Eu4In2C (I41/amd)

The starting structure is that of Ca4In2N (I41/amd), with Ca replaced by Eu, and N replaced by C.

Method
VASP relaxed the atoms and the lattice in PBE+U, with PBE PAW potentials (C, In_d, Eu), a 520 eV cutoff, Gaussian smearing of 0.1 eV, U = 6 eV on Eu f and 5×5×5 k-points along the computed cell's own vectors. The spins are collinear and spin–orbit coupling is left out, so no moment has an orbital part. An atom's moment is the part within a sphere round it, so the atoms' moments needn't add up to the cell's. In a test, a search of spin orders like the one below ended with antiparallel spins for three in four known antiferromagnets, and with parallel ones for seven in eight ferromagnets.

Computing times, on virtual CPUs of a shared server
Method | k-points | Work | Runs | Total CPU time
PBE+U (VASP) | 5×5×5 | 1 cell of 14 atoms, relaxed | 7 | 99 h
A total includes any relaxation, mostly from another method's geometry, and further runs for band edges, spin states, other properties or references, whose cells and meshes can differ.

The PBE+U formation energy is against the pure elements, each relaxed by the same method, and has no fitted corrections. In a test on known compounds, such values lay typically 0.05 eV per atom from measured enthalpies, and over 0.18 in one case of ten. It doesn't show whether the crystal is stable against other compounds.

Structure
The crystal is tetragonal (I41/amd). Its 14-atom cell in fractional coordinates:
a, b, c = 5.208, 5.208, 15.999 Å; α, β, γ = 99.37°, 80.63°, 90°
C 0.25 0.25 0.5
C 0.5 0.5 0
In 0.9097 0.0903 0.1805
In 0.6597 0.8403 0.6805
In 0.0903 0.9097 0.8195
In 0.8403 0.6597 0.3195
Eu 0.1662 0.3338 0.6675
Eu 0.0025 0.4975 0.995
Eu 0.3338 0.1662 0.3325
Eu 0.4162 0.5838 0.1675
Eu 0.5838 0.4162 0.8325
Eu 0.4975 0.0025 0.005
Eu 0.7475 0.2525 0.505
Eu 0.2525 0.7475 0.495

Spin moments in μB, in the same order of atoms:
PBE+U: −0.14 −0.14 0.02 0.02 0.02 0.02 6.76 6.72 6.76 6.76 6.76 6.72 6.72 6.72

Results
Net spin moment of the 14-atom cell: PBE+U gives 57.26 μB
Formation energy: PBE+U gives −0.094 eV/atom
Volume: PBE+U gives 30.17 Å³ per atom

In PBE+U the state given has parallel spins, and no gap or one of under 0.1 eV. Its spins started with sizes of 7 μB on Eu. The crystal was first relaxed from a start with parallel spins, and two other patterns of signs were then tried at that geometry. The first state is the one given. The nearest other had antiparallel spins that cancel, and lay within 1 meV per atom of Eu of it, above or below. So small a difference leaves the true order open. The relaxation kept the symmetry of the atoms and their starting spins. Any distortions of under 0.02 Å were then averaged out.